Relaxed structures: GeBi2Te4

Hydrostatic pressure was applied to GeBi2Te4. The atoms and the lattice relaxed at each pressure.

GeBi2Te4 (R-3m), at 2 GPa, relaxed in rVV10:
{"group": "R-3m", "cell": {"a": 4.373, "c": 40.987}, "sites": [["Bi", "6c", 0, 0, 0.4251], ["Ge", "3a", 0, 0, 0], ["Te", "6c", 0, 0, 0.135], ["Te", "6c", 0, 0, 0.2927]]}

GeBi2Te4 (R-3m), at 4 GPa, relaxed in rVV10:
{"group": "R-3m", "cell": {"a": 4.32, "c": 40.437}, "sites": [["Bi", "6c", 0, 0, 0.4253], ["Ge", "3a", 0, 0, 0], ["Te", "6c", 0, 0, 0.136], ["Te", "6c", 0, 0, 0.2926]]}

GeBi2Te4 (R-3m), at 8 GPa, relaxed in rVV10:
{"group": "R-3m", "cell": {"a": 4.229, "c": 39.719}, "sites": [["Bi", "6c", 0, 0, 0.4254], ["Ge", "3a", 0, 0, 0], ["Te", "6c", 0, 0, 0.1372], ["Te", "6c", 0, 0, 0.2928]]}
